HfZr3V4Ge4 (I4mm)

HfZr3V4Ge4 was modelled from HfVGe (P4/nmm) by replacing 75% of the Hf by Zr in an ordered pattern.

How was it computed?
r2SCAN: meta-GGA DFT (our DFT code), gave the structure
HSE12: hybrid DFT (our DFT code), relaxed for itself
PBEsol: plane-wave DFT (our DFT code), relaxed for itself

Computing times, on virtual CPUs of a shared AMD EPYC server
Method | k-points | One run
r2SCAN (our DFT code) | 7×7×7 | 1.8 min on 1 CPU
PBEsol (our DFT code) | 7×7×7 | 70 s on 1 CPU
HSE12 (our DFT code) | 7×7×7 | 82 s on 16 CPUs
One run is the wall time to compute the 12-atom cell from scratch, at fixed geometry with those k-points, plus any analysis of its bands, orbitals and charges, which differs between methods.

HSE12 tends to make a metal's bands too wide and its moments too large, so a GGA is often nearer to measurement. HSE12 is a refit of the screened hybrid HSE06, with more exact exchange. The density of states is a broadened average over interpolated bands, and can be 20% or more from the value at the Fermi level itself.

Where are the atoms?
data_HfZr3V4Ge4
_symmetry_space_group_name_H-M 'I4mm'
_symmetry_Int_Tables_number 107
_cell_length_a 5.242
_cell_length_b 5.242
_cell_length_c 14.618
_cell_angle_alpha 90
_cell_angle_beta 90
_cell_angle_gamma 90
loop_
_atom_site_label
_atom_site_fract_x
_atom_site_fract_y
_atom_site_fract_z
V1 0.2496 0.2496 0.2498
Ge1 0 0.5 0.1264
Ge2 0 0 0.3734
Ge3 0 0 0.8736
Zr1 0 0.5 0.4305
Zr2 0 0 0.5695
Hf1 0 0 0.0704

What is known of its stability?
At 0 K, r2SCAN finds no imaginary vibration at the zone centre.

What does the calculation predict?
Property | r2SCAN | HSE12 | PBEsol
Formation energy (eV/atom) | −0.739 | n/a | −0.724
Volume per atom (Å³) | 16.73 | 16.54 | 16.34
Bulk modulus (GPa) | n/a | n/a | 163
Density of states within 0.4 eV of E_F (states/eV per atom) | 0.45 | 0.30 | 0.49
Shear modulus (GPa) | n/a | n/a | 80
Debye temperature from elasticity (K) | n/a | n/a | 414

It has no band gap in r2SCAN, and the states at the Fermi level are mainly V d and Zr d. It has none in HSE12 either. The machine-learned potential PET-OMat-S disagrees on the shear modulus, giving 45 GPa. VdW-DF2 in the program VASP disagrees on the formation energy, giving −0.459 eV/atom.